Relaxed structures: HfTiO4

In HfTiO4, one Hf atom in 6 was replaced by Er or Ta. All runs used one cell of 36 atoms, in which the atoms and the lattice relaxed.

HfTiO4 (C2/m), relaxed in PBEsol (VASP):
{"group": "C2/m", "cell": {"a": 10.781, "b": 3.907, "c": 7.688, "beta": 110.63}, "sites": [["Hf", "4i", 0.1227, 0, 0.9307], ["O", "4i", 0.0794, 0, 0.653], ["O", "4i", 0.0831, 0, 0.1761], ["O", "4i", 0.1694, 0.5, 0.9627], ["O", "4i", 0.1741, 0.5, 0.461], ["Ti", "4i", 0.1321, 0, 0.4442]]}

Ta substituting for Hf in HfTiO4 (C2/m), 1 in 6, spin-polarized, relaxed in PBEsol (VASP):
36
Lattice="2.814 0 -7.1984 -5.3482 -5.8559 -0.0394 -5.3482 5.8559 -0.0394" pbc="T T T"
O 0.94 -1.909 -6.907
O -4.459 0 -6.947
O 0.94 1.909 -6.907
Hf -4.022 -1.95 -6.735
Ta 1.328 0 -6.699
Hf -4.022 1.95 -6.735
O -2.109 -1.932 -5.972
O -7.521 0 -6.043
O -2.109 1.932 -5.972
O -4.35 -1.974 -4.754
O 0.935 0 -4.805
O -4.35 1.974 -4.754
O -7.343 -1.954 -3.961
Ti -2.379 -1.961 -4.021
Ti -7.699 0 -4.04
O -7.343 1.954 -3.961
Ti -2.379 1.961 -4.021
O -1.995 0 -3.898
O -5.915 0 -3.377
Ti -5.507 -1.975 -3.254
O -0.548 -1.957 -3.311
Ti -5.507 1.975 -3.254
O -0.548 1.957 -3.311
Ti -0.189 0 -3.229
O -8.924 0 -2.59
O -3.531 -1.945 -2.518
O -3.531 1.945 -2.518
O -5.756 -1.948 -1.296
O -5.756 1.948 -1.296
O -0.454 0 -1.22
Hf -9.189 0 -0.594
Hf -3.853 -1.953 -0.535
Hf -3.853 1.953 -0.535
O -8.766 -1.959 -0.357
O -8.766 1.959 -0.357
O -3.355 0 -0.307
